Relaxed structures: Ta4ReWMn2

Superlattices of Ta4ReWMn2 and Ta4ReWCr2 were built with (010) interfaces. Each has n planes of Mn and then n of Cr, and n was varied. Indices refer to the conventional cell of the ordered crystal (Pmm2). Each stands free: its atoms and lattice relaxed, so the two kinds of layer share one in-plane lattice. The two pure crystals are given unstrained, in the same structure.

Ta4ReWMn2 (Pmm2), relaxed in r2SCAN+rVV10:
{"group": "Pmm2", "cell": {"a": 3.121, "b": 4.433, "c": 8.831}, "sites": [["Mn", "1c", 0.5, 0, 0.8783], ["Mn", "1d", 0.5, 0.5, 0.119], ["Re", "1d", 0.5, 0.5, 0.6306], ["Ta", "1a", 0, 0, 0.1153], ["Ta", "1a", 0, 0, 0.6336], ["Ta", "1b", 0, 0.5, 0.3688], ["Ta", "1b", 0, 0.5, 0.8827], ["W", "1c", 0.5, 0, 0.3716]]}

Ta4ReWMnCr (Pmm2), 1 + 1 superlattice, relaxed in PBEsol (doubtful: the cells may differ in a second way, such as a distortion that only some of them made, so their differences needn't come from the stated change):
{"group": "Pmm2", "cell": {"a": 3.123, "b": 4.44, "c": 8.798}, "sites": [["Cr", "1c", 0.5, 0, 0.1206], ["Mn", "1d", 0.5, 0.5, 0.8767], ["Re", "1c", 0.5, 0, 0.6298], ["Ta", "1a", 0, 0, 0.3701], ["Ta", "1a", 0, 0, 0.8813], ["Ta", "1b", 0, 0.5, 0.1148], ["Ta", "1b", 0, 0.5, 0.6344], ["W", "1d", 0.5, 0.5, 0.3723]]}

Ta4ReWMnCr (Pmm2), 1 + 1 superlattice, relaxed in r2SCAN+rVV10 (doubtful: the cells may differ in a second way, such as a distortion that only some of them made, so their differences needn't come from the stated change):
{"group": "Pmm2", "cell": {"a": 3.133, "b": 4.449, "c": 8.834}, "sites": [["Cr", "1c", 0.5, 0, 0.1209], ["Mn", "1d", 0.5, 0.5, 0.8764], ["Re", "1c", 0.5, 0, 0.6297], ["Ta", "1a", 0, 0, 0.3701], ["Ta", "1a", 0, 0, 0.8812], ["Ta", "1b", 0, 0.5, 0.1146], ["Ta", "1b", 0, 0.5, 0.6345], ["W", "1d", 0.5, 0.5, 0.3725]]}

Ta4ReWMnCr (Pmm2), 1 + 1 superlattice, relaxed in HSE06 (doubtful: the cells may differ in a second way, such as a distortion that only some of them made, so their differences needn't come from the stated change):
{"group": "Pmm2", "cell": {"a": 3.129, "b": 4.449, "c": 8.88}, "sites": [["Cr", "1c", 0.5, 0, 0.1209], ["Mn", "1d", 0.5, 0.5, 0.8758], ["Re", "1c", 0.5, 0, 0.6294], ["Ta", "1a", 0, 0, 0.3693], ["Ta", "1a", 0, 0, 0.8822], ["Ta", "1b", 0, 0.5, 0.1138], ["Ta", "1b", 0, 0.5, 0.6355], ["W", "1d", 0.5, 0.5, 0.3731]]}

Ta4ReWMnCr (Pm), 2 + 2 superlattice, relaxed in PBEsol:
{"group": "Pm", "cell": {"a": 8.794, "b": 3.123, "c": 8.879, "beta": 90.03}, "sites": [["Cr", "1b", 0.1222, 0.5, 0.6255], ["Cr", "1b", 0.8788, 0.5, 0.3744], ["Mn", "1b", 0.1226, 0.5, 0.124], ["Mn", "1b", 0.8794, 0.5, 0.8761], ["Re", "1b", 0.3706, 0.5, 0.8755], ["Re", "1b", 0.3707, 0.5, 0.3744], ["Ta", "1a", 0.1177, 0, 0.8761], ["Ta", "1a", 0.1183, 0, 0.3739], ["Ta", "1a", 0.3664, 0, 0.1246], ["Ta", "1a", 0.3666, 0, 0.6253], ["Ta", "1a", 0.6305, 0, 0.3746], ["Ta", "1a", 0.6309, 0, 0.8755], ["Ta", "1a", 0.8842, 0, 0.6262], ["Ta", "1a", 0.8848, 0, 0.1238], ["W", "1b", 0.628, 0.5, 0.6255], ["W", "1b", 0.6282, 0.5, 0.1246]]}

Ta4ReWMnCr (Pm), 2 + 2 superlattice, relaxed in r2SCAN+rVV10:
{"group": "Pm", "cell": {"a": 8.825, "b": 3.131, "c": 8.902, "beta": 90.04}, "sites": [["Cr", "1b", 0.1223, 0.5, 0.6254], ["Cr", "1b", 0.8785, 0.5, 0.3744], ["Mn", "1b", 0.1228, 0.5, 0.1239], ["Mn", "1b", 0.8793, 0.5, 0.8762], ["Re", "1b", 0.3708, 0.5, 0.3743], ["Re", "1b", 0.3709, 0.5, 0.8756], ["Ta", "1a", 0.1179, 0, 0.8762], ["Ta", "1a", 0.1183, 0, 0.3737], ["Ta", "1a", 0.3662, 0, 0.1247], ["Ta", "1a", 0.3664, 0, 0.6252], ["Ta", "1a", 0.6306, 0, 0.3746], ["Ta", "1a", 0.631, 0, 0.8754], ["Ta", "1a", 0.8844, 0, 0.6265], ["Ta", "1a", 0.8849, 0, 0.1236], ["W", "1b", 0.6278, 0.5, 0.6256], ["W", "1b", 0.628, 0.5, 0.1246]]}

Ta4ReWMnCr (Pm), 2 + 2 superlattice, relaxed in HSE06:
{"group": "Pm", "cell": {"a": 8.853, "b": 3.131, "c": 8.92, "beta": 90.05}, "sites": [["Cr", "1b", 0.1226, 0.5, 0.6256], ["Cr", "1b", 0.878, 0.5, 0.3743], ["Mn", "1b", 0.1231, 0.5, 0.1236], ["Mn", "1b", 0.8795, 0.5, 0.8766], ["Re", "1b", 0.3713, 0.5, 0.3741], ["Re", "1b", 0.3715, 0.5, 0.8757], ["Ta", "1a", 0.1167, 0, 0.3733], ["Ta", "1a", 0.118, 0, 0.8766], ["Ta", "1a", 0.3644, 0, 0.6248], ["Ta", "1a", 0.3653, 0, 0.1251], ["Ta", "1a", 0.6314, 0, 0.8751], ["Ta", "1a", 0.6319, 0, 0.375], ["Ta", "1a", 0.8856, 0, 0.1229], ["Ta", "1a", 0.8863, 0, 0.6272], ["W", "1b", 0.6273, 0.5, 0.6258], ["W", "1b", 0.6273, 0.5, 0.1245]]}

Ta4ReWMnCr (Pmm2), 3 + 3 superlattice, relaxed in r2SCAN (doubtful: the cells may differ in a second way, such as a distortion that only some of them made, so their differences needn't come from the stated change):
{"group": "Pmm2", "cell": {"a": 3.138, "b": 13.393, "c": 8.856}, "sites": [["Cr", "1c", 0.5, 0, 0.8775], ["Cr", "2h", 0.5, 0.1677, 0.1215], ["Mn", "1d", 0.5, 0.5, 0.1193], ["Mn", "2h", 0.5, 0.3349, 0.877], ["Re", "1d", 0.5, 0.5, 0.6297], ["Re", "2h", 0.5, 0.1675, 0.6293], ["Ta", "1a", 0, 0, 0.1156], ["Ta", "1a", 0, 0, 0.6343], ["Ta", "1b", 0, 0.5, 0.3691], ["Ta", "1b", 0, 0.5, 0.8817], ["Ta", "2g", 0, 0.1675, 0.37], ["Ta", "2g", 0, 0.1685, 0.8815], ["Ta", "2g", 0, 0.3339, 0.6336], ["Ta", "2g", 0, 0.3348, 0.1151], ["W", "1c", 0.5, 0, 0.3729], ["W", "2h", 0.5, 0.334, 0.3719]]}

Ta4ReWMnCr (Pmm2), 3 + 3 superlattice, relaxed in PBEsol (doubtful: the cells may differ in a second way, such as a distortion that only some of them made, so their differences needn't come from the stated change):
{"group": "Pmm2", "cell": {"a": 3.12, "b": 13.322, "c": 8.801}, "sites": [["Cr", "1c", 0.5, 0, 0.8775], ["Cr", "2h", 0.5, 0.1676, 0.1213], ["Mn", "1d", 0.5, 0.5, 0.1193], ["Mn", "2h", 0.5, 0.3347, 0.8772], ["Re", "1d", 0.5, 0.5, 0.63], ["Re", "2h", 0.5, 0.1674, 0.6293], ["Ta", "1a", 0, 0, 0.1158], ["Ta", "1a", 0, 0, 0.634], ["Ta", "1b", 0, 0.5, 0.3692], ["Ta", "1b", 0, 0.5, 0.8821], ["Ta", "2g", 0, 0.1675, 0.3699], ["Ta", "2g", 0, 0.1682, 0.8815], ["Ta", "2g", 0, 0.3339, 0.6336], ["Ta", "2g", 0, 0.3346, 0.1151], ["W", "1c", 0.5, 0, 0.3727], ["W", "2h", 0.5, 0.334, 0.3718]]}

Ta4ReWMnCr (Pmm2), 3 + 3 superlattice, relaxed in r2SCAN+rVV10 (doubtful: the cells may differ in a second way, such as a distortion that only some of them made, so their differences needn't come from the stated change):
{"group": "Pmm2", "cell": {"a": 3.13, "b": 13.358, "c": 8.832}, "sites": [["Cr", "1c", 0.5, 0, 0.8774], ["Cr", "2h", 0.5, 0.1677, 0.1216], ["Mn", "1d", 0.5, 0.5, 0.1194], ["Mn", "2h", 0.5, 0.3349, 0.8769], ["Re", "1d", 0.5, 0.5, 0.6296], ["Re", "2h", 0.5, 0.1675, 0.6293], ["Ta", "1a", 0, 0, 0.1156], ["Ta", "1a", 0, 0, 0.6343], ["Ta", "1b", 0, 0.5, 0.369], ["Ta", "1b", 0, 0.5, 0.8818], ["Ta", "2g", 0, 0.1675, 0.3699], ["Ta", "2g", 0, 0.1685, 0.8816], ["Ta", "2g", 0, 0.3339, 0.6336], ["Ta", "2g", 0, 0.3348, 0.1151], ["W", "1c", 0.5, 0, 0.3729], ["W", "2h", 0.5, 0.334, 0.3719]]}

Ta4ReWMnCr (Pmm2), 3 + 3 superlattice, relaxed in HSE06 (doubtful: the cells may differ in a second way, such as a distortion that only some of them made, so their differences needn't come from the stated change):
{"group": "Pmm2", "cell": {"a": 3.129, "b": 13.398, "c": 8.852}, "sites": [["Cr", "1c", 0.5, 0, 0.8775], ["Cr", "2h", 0.5, 0.1679, 0.1221], ["Mn", "1d", 0.5, 0.5, 0.1191], ["Mn", "2h", 0.5, 0.3354, 0.8766], ["Re", "1d", 0.5, 0.5, 0.6288], ["Re", "2h", 0.5, 0.1675, 0.6289], ["Ta", "1a", 0, 0, 0.1133], ["Ta", "1a", 0, 0, 0.6369], ["Ta", "1b", 0, 0.5, 0.3685], ["Ta", "1b", 0, 0.5, 0.8812], ["Ta", "2g", 0, 0.1674, 0.3688], ["Ta", "2g", 0, 0.1692, 0.8832], ["Ta", "2g", 0, 0.3336, 0.6343], ["Ta", "2g", 0, 0.3355, 0.1145], ["W", "1c", 0.5, 0, 0.3733], ["W", "2h", 0.5, 0.3339, 0.3724]]}

Ta4ReWCr2 (Pmm2), relaxed in PBEsol:
{"group": "Pmm2", "cell": {"a": 3.131, "b": 4.453, "c": 8.806}, "sites": [["Cr", "1c", 0.5, 0, 0.8773], ["Cr", "1d", 0.5, 0.5, 0.1216], ["Re", "1d", 0.5, 0.5, 0.6286], ["Ta", "1a", 0, 0, 0.1164], ["Ta", "1a", 0, 0, 0.6329], ["Ta", "1b", 0, 0.5, 0.3702], ["Ta", "1b", 0, 0.5, 0.8808], ["W", "1c", 0.5, 0, 0.3722]]}

Ta4ReWCr2 (Pmm2), relaxed in r2SCAN+rVV10:
{"group": "Pmm2", "cell": {"a": 3.142, "b": 4.468, "c": 8.827}, "sites": [["Cr", "1c", 0.5, 0, 0.8771], ["Cr", "1d", 0.5, 0.5, 0.122], ["Re", "1d", 0.5, 0.5, 0.6283], ["Ta", "1a", 0, 0, 0.1161], ["Ta", "1a", 0, 0, 0.6332], ["Ta", "1b", 0, 0.5, 0.3702], ["Ta", "1b", 0, 0.5, 0.8808], ["W", "1c", 0.5, 0, 0.3724]]}

Ta4ReWCr2 (Pmm2), relaxed in HSE06:
{"group": "Pmm2", "cell": {"a": 3.134, "b": 4.513, "c": 8.793}, "sites": [["Cr", "1c", 0.5, 0, 0.877], ["Cr", "1d", 0.5, 0.5, 0.1223], ["Re", "1d", 0.5, 0.5, 0.6278], ["Ta", "1a", 0, 0, 0.1139], ["Ta", "1a", 0, 0, 0.6354], ["Ta", "1b", 0, 0.5, 0.3685], ["Ta", "1b", 0, 0.5, 0.8825], ["W", "1c", 0.5, 0, 0.3726]]}
